Crystal record: AuHgGe8 (C222)

This crystal was modelled from AuHgSn8 (C222; itself made from AuSn4 by substitution) by replacing Sn by Ge.

Method
Structure relaxed by PBE in our DFT code. Relaxed separately: the machine-learned potential SevenNet-l3i5.

Computing times, on virtual CPUs of a shared Intel Xeon (Granite Rapids) server
Method | k-points | One run
PBE (our DFT code) | 5×5×5 | 2.5 min on 1 CPU
r2SCAN (VASP) | 5×5×5 | not given
SevenNet-l3i5 | n/a | under 1 s on 1 CPU
One run is the wall time to compute the 10-atom cell from scratch, at fixed geometry with those k-points, plus any analysis of its bands, orbitals and charges, which differs between methods.

A machine-learned potential finds that this structure, once disturbed, distorts and gains at least 43 meV per atom. The density of states is a broadened average over interpolated bands, and can be 20% or more from the value at the Fermi level itself.

Structure
data_AuHgGe8
_symmetry_space_group_name_H-M 'C222'
_symmetry_Int_Tables_number 21
_cell_length_a 6.094
_cell_length_b 11.14
_cell_length_c 6.033
_cell_angle_alpha 90
_cell_angle_beta 90
_cell_angle_gamma 90
loop_
_atom_site_label
_atom_site_fract_x
_atom_site_fract_y
_atom_site_fract_z
Ge1 0.3362 0.1428 0.1479
Ge2 0.1413 0.1473 0.6689
Au1 0 0 0
Hg1 0 0.5 0.5

Stability
At 0 K, SevenNet-l3i5 finds no imaginary vibration in a supercell of 80 atoms. In PBE it is unstable against its elements.

Properties
Formation energy (eV/atom): PBE gives 0.229, SevenNet-l3i5 gives 0.188
Volume per atom (Å³): PBE gives 20.48, SevenNet-l3i5 gives 21.01
Bulk modulus (GPa): SevenNet-l3i5 gives 57
Density of states at E_F (states/eV per atom): PBE gives 0.34

It has no band gap in PBE. With 7×7×6 k-points in place of 5×5×5, PBE gives a density of states at E_F of 0.39 states/eV per atom.